LaCoPtSi2 (I-4m2)

LaCoPtSi2 was derived from LaCoCuSi2 (I-4m2; itself made from CePd2Si2 by substitution) by replacing Cu by Pt.

Method
VASP relaxed the cell in PBEsol, with PBE PAW potentials (Si, Co, La, Pt), a 500 eV cutoff, Gaussian smearing of 0.1 eV. That geometry also served for r2SCAN (VASP). A copy was also relaxed with the machine-learned potential PET-OMat-S.

Computing times, on virtual CPUs of a shared server
Method | k-points | One run
PBEsol (VASP) | 10×10×10 | 2.7 min on 2 CPUs
r2SCAN (VASP) | 10×10×10 | 12 min on 4 CPUs
PET-OMat-S | n/a | under 1 s on 1 CPU
One run is the wall time to compute the 5-atom cell from scratch, at fixed geometry with those k-points, plus any analysis of its bands, orbitals and charges, which differs between methods.

The density of states is a broadened average over interpolated bands, and can be 20% or more from the value at the Fermi level itself. Bulk LaCoPtSi2 was computed with parallel spins. At its relaxed geometry under PBEsol, the lower of two antiparallel starts ends within 15 meV per magnetic atom, so the true order is left open.

Structure
The crystal is tetragonal (I-4m2). Its primitive cell in JSON:
{"lattice_angstrom": [[4.0847, 0.0, 0.0], [0.0, -4.0847, 0.0], [-2.0423, -2.0423, -5.0256]], "species": ["Si", "Si", "Co", "Pt", "La"], "fractional": [[0.374, 0.626, 0.7479], [0.626, 0.374, 0.2521], [0.75, 0.75, 0.5], [0.25, 0.25, 0.5], [0.0, 0.0, 0.0]]}

Properties
Property | PBEsol | PET-OMat-S | r2SCAN
Formation energy (eV/atom) | −0.931 | −0.884 | n/a
Spin moment per atom (μB) | 0.20 | n/a | 0.25
Volume per atom (Å³) | 16.77 | 17.32 | n/a
Bulk modulus (GPa) | n/a | 117 | n/a
Density of states at E_F (states/eV per atom) | 0.57 | n/a | 0.45

It has no band gap in PBEsol.

Stability
At 0 K, PET-OMat-S finds no imaginary vibration in a supercell of 40 atoms.